Relaxed structures: Y2Pd2Pb

One point defect at a time was put into Y2Pd2Pb: Pb vacancy; Pd-on-Pb antisite; Pd interstitial. The perfect cell has 30 atoms. Its lattice was held, and the atoms relaxed.

Y2Pd2Pb (P4/mbm), relaxed in r2SCAN (VASP):
{"group": "P4/mbm", "cell": {"a": 7.785, "c": 3.714}, "sites": [["Pb", "2a", 0, 0, 0], ["Pd", "4g", 0.1247, 0.6247, 0], ["Y", "4h", 0.1735, 0.3265, 0.5]]}

A neutral Pb vacancy in Y2Pd2Pb (P4/mbm), 30-atom cell, relaxed in r2SCAN (VASP):
{"group": "P4/m", "cell": {"a": 7.785, "c": 11.142}, "sites": [["Pb", "1c", 0.5, 0.5, 0], ["Pb", "2g", 0, 0, 0.3236], ["Pb", "2h", 0.5, 0.5, 0.333], ["Pd", "4j", 0.1294, 0.6177, 0], ["Pd", "8l", 0.1252, 0.6243, 0.3317], ["Y", "4k", 0.1722, 0.325, 0.5], ["Y", "8l", 0.1733, 0.3239, 0.1652]]}

A neutral Pb vacancy in Y2Pd2Pb (P4/mbm), 30-atom cell, relaxed in PBEsol (VASP):
{"group": "P4/m", "cell": {"a": 7.709, "c": 11.001}, "sites": [["Pb", "1c", 0.5, 0.5, 0], ["Pb", "2g", 0, 0, 0.329], ["Pb", "2h", 0.5, 0.5, 0.3323], ["Pd", "4j", 0.1294, 0.6186, 0], ["Pd", "8l", 0.125, 0.6251, 0.3312], ["Y", "4k", 0.1728, 0.3275, 0.5], ["Y", "8l", 0.1727, 0.3244, 0.1653]]}

A neutral Pd-on-Pb antisite in Y2Pd2Pb (P4/mbm), 30-atom cell, relaxed in r2SCAN (VASP):
{"group": "P4/m", "cell": {"a": 7.785, "c": 11.142}, "sites": [["Pb", "1c", 0.5, 0.5, 0], ["Pb", "2g", 0, 0, 0.3344], ["Pb", "2h", 0.5, 0.5, 0.3264], ["Pd", "1a", 0, 0, 0], ["Pd", "4j", 0.1227, 0.6273, 0], ["Pd", "8l", 0.125, 0.6239, 0.3319], ["Y", "4k", 0.1761, 0.3282, 0.5], ["Y", "8l", 0.1692, 0.3165, 0.1633]]}

A neutral Pd-on-Pb antisite in Y2Pd2Pb (P4/mbm), 30-atom cell, relaxed in PBEsol (VASP):
{"group": "P4/m", "cell": {"a": 7.709, "c": 11.001}, "sites": [["Pb", "1c", 0.5, 0.5, 0], ["Pb", "2g", 0, 0, 0.3352], ["Pb", "2h", 0.5, 0.5, 0.3257], ["Pd", "1a", 0, 0, 0], ["Pd", "4j", 0.1232, 0.6276, 0], ["Pd", "8l", 0.1253, 0.6243, 0.3318], ["Y", "4k", 0.1756, 0.3292, 0.5], ["Y", "8l", 0.168, 0.3166, 0.1633]]}

A neutral Pd interstitial in Y2Pd2Pb (P4/mbm), 30-atom cell, relaxed in r2SCAN (VASP):
31
Lattice="7.7847 0 0 0 7.7847 0 0 0 11.1421" pbc="T T T"
Pd 2.919 1.058 0.106
Pd 6.934 2.933 0.091
Pd 0.539 0.762 1.857
Y 5.291 1.385 1.857
Y 1.631 3.096 1.857
Y 6.492 5.373 1.857
Y 2.59 6.501 1.857
Pd 2.919 1.058 3.608
Pd 6.934 2.933 3.623
Pb 3.994 3.996 3.762
Pd 4.868 6.879 3.765
Pd 0.978 4.996 3.86
Pb 7.638 7.676 4.202
Y 1.394 2.577 5.536
Y 5.179 1.47 5.572
Y 6.397 5.136 5.621
Y 2.631 6.505 5.602
Pb 0.019 0.016 7.428
Pd 2.917 1.02 7.428
Pd 6.884 2.885 7.428
Pb 3.872 3.941 7.428
Pd 0.998 4.891 7.428
Pd 4.914 6.888 7.428
Y 6.397 5.136 9.235
Y 5.179 1.47 9.284
Y 1.394 2.577 9.32
Y 2.631 6.505 9.254
Pb 7.638 7.676 10.654
Pd 0.978 4.996 10.996
Pb 3.994 3.996 11.094
Pd 4.868 6.879 11.091

A neutral Pd interstitial in Y2Pd2Pb (P4/mbm), 30-atom cell, relaxed in PBEsol (VASP):
31
Lattice="7.7089 0 0 0 7.7089 0 0 0 11.0008" pbc="T T T"
Pd 2.872 1.049 0.117
Pd 6.869 2.896 0.107
Pd 0.508 0.797 1.833
Y 5.223 1.36 1.833
Y 1.622 3.091 1.833
Y 6.436 5.32 1.833
Y 2.543 6.438 1.833
Pd 2.872 1.049 3.55
Pd 6.869 2.896 3.56
Pb 3.963 3.954 3.714
Pd 4.817 6.811 3.714
Pd 0.973 4.947 3.831
Pb 7.569 7.591 4.155
Y 5.128 1.453 5.498
Y 1.38 2.552 5.465
Y 2.619 6.445 5.535
Y 6.336 5.078 5.552
Pb 0.022 0.013 7.334
Pd 2.893 1.015 7.334
Pd 6.817 2.851 7.334
Pb 3.837 3.901 7.334
Pd 0.991 4.846 7.334
Pd 4.875 6.821 7.334
Y 6.336 5.078 9.116
Y 2.619 6.445 9.133
Y 5.128 1.453 9.17
Y 1.38 2.552 9.202
Pb 7.569 7.591 10.513
Pd 0.973 4.947 10.837
Pb 3.963 3.954 10.953
Pd 4.817 6.811 10.954
